Computed properties of CdNiO2 (Fd-3m)

CdNiO2 was derived from FeNiO2 (R-3m; itself made from NiO by substitution) by rearranging the Fe and Ni atoms into a pattern of space group Fd-3m, then replacing Fe by Cd.

How was it computed?
The geometry is from PBE (Quantum ESPRESSO, 45 Ry cutoff) under symmetry constraints. Single-point runs followed with r2SCAN (VASP). Values from the machine-learned potential MACE-MPA-0 follow a separate relaxation.

Computing times, on virtual CPUs of a shared server
Method | k-points | One run
PBE (Quantum ESPRESSO) | 7×7×7 | 3.5 min on 8 CPUs
r2SCAN (VASP) | 7×7×7 | not given
MACE-MPA-0 | n/a | under 1 s on 1 CPU
One run is the wall time to compute the 16-atom cell from scratch, at fixed geometry with those k-points, plus any analysis of its bands, orbitals and charges, which differs between methods.

The spins were started parallel, and another order may lie lower.

Where are the atoms?
The crystal is cubic, Fd-3m (No. 227, origin choice 1), with a = 8.995 Å. Its sites are O 32e (0.113, 0.113, 0.387); Cd 16c (0.125, 0.125, 0.125); Ni 16d (0.125, 0.125, 0.625).

What does the calculation predict?
Band gap (eV): PBE gives 0.00, r2SCAN gives 0.32
Formation energy (eV/atom): PBE gives −0.699
Spin moment per atom (μB): PBE gives 0.50, r2SCAN gives 0.50
Volume per atom (Å³): PBE gives 11.37, MACE-MPA-0 gives 11.44
Bulk modulus (GPa): MACE-MPA-0 gives 174

It has no band gap in PBE, and the states at the Fermi level are mainly Ni d and O p.

What is known of its stability?
At 0 K, MACE-MPA-0 finds no imaginary vibration at the zone centre.